Trigonal Sn3SSe5 from first principles

The starting structure is that of SnSe2 (P-3m1), with 1/6 of the Se replaced by S in one ordered arrangement.

How was it computed?
PBE+D3(BJ): plane-wave DFT (GPAW), gave the structure
HSEsol: hybrid DFT (VASP), at the PBE+D3(BJ) geometry

Computing times, on virtual CPUs of a shared server
Method | k-points | One run
PBE+D3(BJ) (GPAW) | 8×8×2 | 3.1 min on 2 CPUs
r2SCAN+rVV10 (VASP) | 8×8×2 | not given
HSEsol (VASP) | 5×5×1 | not given
One run is the wall time to compute the 9-atom cell from scratch, at fixed geometry with those k-points, plus any analysis of its bands, orbitals and charges, which differs between methods.

The HSEsol k-mesh misses a band edge, which was reached by a step of 0.16 eV along the PBE+D3(BJ) bands. The formation energy's elemental references include the S8 molecule.

Where are the atoms?
The crystal is trigonal (P3m1). Its primitive cell in JSON:
{"lattice_angstrom": [[0.0, 3.2963, 1.9031], [0.0, -3.2963, 1.9031], [17.897, 0.0, 0.0]], "species": ["S", "Se", "Se", "Se", "Se", "Se", "Sn", "Sn", "Sn"], "fractional": [[0.3333, 0.6667, 0.4195], [0.6667, 0.3333, 0.2501], [0.3333, 0.6667, 0.0903], [0.6667, 0.3333, 0.5737], [0.6667, 0.3333, 0.9114], [0.3333, 0.6667, 0.7524], [0.0, 0.0, 0.0008], [0.0, 0.0, 0.339], [0.0, 0.0, 0.6628]]}

What does the calculation predict?
Property | Method and value
Band gap (eV) | PBE+D3(BJ) gives 0.47, HSEsol gives 1.05
Formation energy (eV/atom) | PBE+D3(BJ) gives −0.399
Volume per atom (Å³) | PBE+D3(BJ) gives 24.95

In PBE+D3(BJ) the gap is indirect; the valence edge is mainly Se p; the conduction edge is mainly Sn s and Se p.

What has been measured?
The measured optical gap is 1.406 eV at 300 K (Lin et al., 2021; on samples of about this composition whose sites are disordered; an optical onset is not the band gap), while HSEsol gives 1.05 eV.

What is known of its stability?
At 0 K, the machine-learned potential PET-OMat-S+D3(BJ) finds no imaginary vibration in a supercell of 36 atoms.